Relaxed structures: Mo3Pt

The amount of As in Mo3Pt was varied, by putting it in place of one Pt atom in cells of 64, 32 and 16 atoms. In each cell the atoms and the lattice relaxed.

Mo3Pt (Pm-3n), relaxed in revTPSS (VASP):
{"group": "Pm-3n", "cell": {"a": 4.973}, "sites": [["Mo", "6c", 0, 0.5, 0.25], ["Pt", "2a", 0, 0, 0]]}

As substituting for Pt in Mo3Pt (Pm-3n), 6.25% As, relaxed in r2SCAN (our DFT code):
{"group": "Pm-3", "cell": {"a": 9.965}, "sites": [["As", "1a", 0, 0, 0], ["Mo", "12j", 0, 0.2479, 0.124], ["Mo", "12j", 0, 0.2509, 0.3755], ["Mo", "12k", 0.1245, 0.5, 0.2488], ["Mo", "12k", 0.25, 0.3755, 0.5], ["Pt", "1b", 0.5, 0.5, 0.5], ["Pt", "3c", 0, 0.5, 0.5], ["Pt", "3d", 0, 0, 0.5], ["Pt", "8i", 0.2497, 0.2497, 0.2497]]}

As substituting for Pt in Mo3Pt (Pm-3n), 6.25% As, relaxed in PBEsol (our DFT code):
{"group": "Pm-3", "cell": {"a": 9.908}, "sites": [["As", "1a", 0, 0, 0], ["Mo", "12j", 0, 0.2481, 0.1239], ["Mo", "12j", 0, 0.2509, 0.3754], ["Mo", "12k", 0.1246, 0.5, 0.2489], ["Mo", "12k", 0.25, 0.3753, 0.5], ["Pt", "1b", 0.5, 0.5, 0.5], ["Pt", "3c", 0, 0.5, 0.5], ["Pt", "3d", 0, 0, 0.5], ["Pt", "8i", 0.2497, 0.2497, 0.2497]]}

As substituting for Pt in Mo3Pt (Pm-3n), 6.25% As, relaxed in HSE06 (our DFT code):
{"group": "Pm-3", "cell": {"a": 9.912}, "sites": [["As", "1a", 0, 0, 0], ["Mo", "12j", 0, 0.2477, 0.1241], ["Mo", "12j", 0, 0.2508, 0.3755], ["Mo", "12k", 0.1243, 0.5, 0.2488], ["Mo", "12k", 0.25, 0.3758, 0.5], ["Pt", "1b", 0.5, 0.5, 0.5], ["Pt", "3c", 0, 0.5, 0.5], ["Pt", "3d", 0, 0, 0.5], ["Pt", "8i", 0.2496, 0.2496, 0.2496]]}

As substituting for Pt in Mo3Pt (Pm-3n), 6.25% As, relaxed in HSE12s (our DFT code):
{"group": "Pm-3", "cell": {"a": 9.891}, "sites": [["As", "1a", 0, 0, 0], ["Mo", "12j", 0, 0.2475, 0.1242], ["Mo", "12j", 0, 0.2507, 0.3756], ["Mo", "12k", 0.124, 0.5, 0.2487], ["Mo", "12k", 0.25, 0.3762, 0.5], ["Pt", "1b", 0.5, 0.5, 0.5], ["Pt", "3c", 0, 0.5, 0.5], ["Pt", "3d", 0, 0, 0.5], ["Pt", "8i", 0.2498, 0.2498, 0.2498]]}

As substituting for Pt in Mo3Pt (Pm-3n), 12.5% As, relaxed in r2SCAN (our DFT code):
{"group": "Im-3", "cell": {"a": 9.957}, "sites": [["As", "2a", 0, 0, 0], ["Mo", "24g", 0, 0.2481, 0.124], ["Mo", "24g", 0, 0.252, 0.3755], ["Pt", "6b", 0, 0, 0.5], ["Pt", "8c", 0.25, 0.25, 0.25]]}

As substituting for Pt in Mo3Pt (Pm-3n), 12.5% As, relaxed in PBEsol (our DFT code):
{"group": "Im-3", "cell": {"a": 9.901}, "sites": [["As", "2a", 0, 0, 0], ["Mo", "24g", 0, 0.2483, 0.124], ["Mo", "24g", 0, 0.2519, 0.3754], ["Pt", "6b", 0, 0, 0.5], ["Pt", "8c", 0.25, 0.25, 0.25]]}

As substituting for Pt in Mo3Pt (Pm-3n), 12.5% As, relaxed in HSE06 (our DFT code):
{"group": "Im-3", "cell": {"a": 9.903}, "sites": [["As", "2a", 0, 0, 0], ["Mo", "24g", 0, 0.2479, 0.1241], ["Mo", "24g", 0, 0.2517, 0.3755], ["Pt", "6b", 0, 0, 0.5], ["Pt", "8c", 0.25, 0.25, 0.25]]}

As substituting for Pt in Mo3Pt (Pm-3n), 12.5% As, relaxed in HSE12s (our DFT code):
{"group": "Im-3", "cell": {"a": 9.882}, "sites": [["As", "2a", 0, 0, 0], ["Mo", "24g", 0, 0.2477, 0.1242], ["Mo", "24g", 0, 0.2517, 0.3754], ["Pt", "6b", 0, 0, 0.5], ["Pt", "8c", 0.25, 0.25, 0.25]]}

As substituting for Pt in Mo3Pt (Pm-3n), 25% As, relaxed in r2SCAN (our DFT code):
{"group": "Fm-3", "cell": {"a": 9.945}, "sites": [["As", "4a", 0, 0, 0], ["Mo", "48h", 0, 0.1227, 0.2488], ["Pt", "4b", 0, 0, 0.5], ["Pt", "8c", 0.25, 0.25, 0.25]]}

As substituting for Pt in Mo3Pt (Pm-3n), 25% As, relaxed in PBEsol (our DFT code):
{"group": "Fm-3", "cell": {"a": 9.889}, "sites": [["As", "4a", 0, 0, 0], ["Mo", "48h", 0, 0.123, 0.249], ["Pt", "4b", 0, 0, 0.5], ["Pt", "8c", 0.25, 0.25, 0.25]]}

As substituting for Pt in Mo3Pt (Pm-3n), 25% As, relaxed in revTPSS (VASP):
{"group": "Fm-3", "cell": {"a": 9.922}, "sites": [["As", "4a", 0, 0, 0], ["Mo", "48h", 0, 0.1232, 0.249], ["Pt", "4b", 0, 0, 0.5], ["Pt", "8c", 0.25, 0.25, 0.25]]}

As substituting for Pt in Mo3Pt (Pm-3n), 25% As, relaxed in HSE06 (our DFT code):
{"group": "Fm-3", "cell": {"a": 9.891}, "sites": [["As", "4a", 0, 0, 0], ["Mo", "48h", 0, 0.1225, 0.2487], ["Pt", "4b", 0, 0, 0.5], ["Pt", "8c", 0.25, 0.25, 0.25]]}

As substituting for Pt in Mo3Pt (Pm-3n), 25% As, relaxed in HSE12s (our DFT code):
{"group": "Fm-3", "cell": {"a": 9.87}, "sites": [["As", "4a", 0, 0, 0], ["Mo", "48h", 0, 0.1223, 0.2485], ["Pt", "4b", 0, 0, 0.5], ["Pt", "8c", 0.25, 0.25, 0.25]]}
